Magnetic moments of Na2MnTlF7 (Ima2)

The starting structure is that of Na2MgAlF7 (Ima2), with Mg replaced by Mn, and Al replaced by Tl.

VASP relaxed the atoms and the lattice in PBE+U, with PBE PAW potentials (F, Na_pv, Mn_pv, Tl_d), a 520 eV cutoff, Gaussian smearing of 0.05 eV, U = 3.9 eV on Mn d and 4×4×4 k-points along the computed cell's own vectors. r2SCAN was run once at that geometry, with no U, from the same starting spins. The spins are collinear and spin–orbit coupling is left out, so no moment has an orbital part. An atom's moment is the part within a sphere round it, so the atoms' moments needn't add up to the cell's. In a test, such moments on V to Ni lay typically 0.2 to 0.4 μB from measured ordered moments. In a test, a search of spin orders like the one below ended with antiparallel spins for three in four known antiferromagnets, and with parallel ones for seven in eight ferromagnets.

Computing times, on virtual CPUs of a shared Intel Xeon server
Method | k-points | Work | Runs | Total CPU time
PBE+U (VASP) | 4×4×4 | 1 cell of 22 atoms, relaxed | 6 | 6 h
r2SCAN (VASP) | 4×4×4 | 1 cell of 22 atoms, fixed geometry | 1 | 3.5 h
A total includes any relaxation, mostly from another method's geometry, and further runs for band edges, spin states, other properties or references, whose cells and meshes can differ.

The PBE+U formation energy is against the pure elements, each relaxed by the same method but with no U on Mn. It includes the fitted corrections of Wang et al. (2021) that the Materials Project uses: −0.462 eV for each F and −1.668 eV for each Mn. In a test on known compounds, such values lay typically 0.05 eV per atom from measured enthalpies, and over 0.18 in one case of ten. It doesn't show whether the crystal is stable against other compounds.

Property | Method and value
Net spin moment of the 22-atom cell | PBE+U gives 0.00 μB, r2SCAN gives 0.00 μB
Formation energy | PBE+U gives −2.693 eV/atom
Volume | PBE+U gives 15.41 Å³ per atom

In PBE+U the state given has antiparallel spins that cancel, and a gap at the computed k-points. Its spins started with sizes of 5 μB on Mn. The crystal was first relaxed from a start with parallel spins, and one other pattern of signs was then tried at that geometry. That lay 12 meV per atom of Mn below the first state, so it was relaxed in its turn and is the one given. The first had parallel spins, with a net moment of 10.00 μB for this cell. An order that wasn't tried may lie lower. The relaxation kept the symmetry of the atoms and their starting spins. Any distortions of under 0.02 Å were then averaged out.

The crystal is orthorhombic (Ima2). Its 22-atom cell in extended XYZ format, in Å:
22
Lattice="-5.5314 3.9174 3.9113 5.5314 -3.9174 3.9113 5.5314 3.9174 -3.9113" pbc="T T T"
F -1.336 3.551 1.038
F 1.336 4.284 1.038
F 4.195 4.284 1.038
F 1.336 -0.367 4.949
F 4.226 -0.431 1.482
F 6.837 0.431 1.482
F 4.226 4.349 -2.43
F 1.306 -0.431 1.482
F 8.297 1.438 -0.694
F -2.766 2.48 3.218
F 1.114 1.92 3.208
F 4.417 1.998 -0.703
F 1.114 1.998 -0.703
F 4.417 1.92 3.208
Na 2.766 1.846 5.176
Na 2.766 2.071 1.265
Na 0 0 7.16
Na 0 3.917 3.249
Mn 2.766 5.867 1.26
Mn 2.766 -1.95 5.171
Tl 0 0 3.215
Tl 5.531 0 3.215

Spin moments in μB, in the same order of atoms:
PBE+U: −0.01 0.01 0.01 −0.01 0.01 −0.01 −0.01 0.01 0.00 0.00 0.00 0.00 0.00 0.00 0.00 0.00 0.00 0.00 4.63 −4.63 0.00 0.00
r2SCAN: −0.02 0.02 0.02 −0.02 0.02 −0.02 −0.02 0.02 0.00 0.00 0.00 0.00 0.00 0.00 0.00 0.00 0.00 0.00 4.52 −4.52 0.00 0.00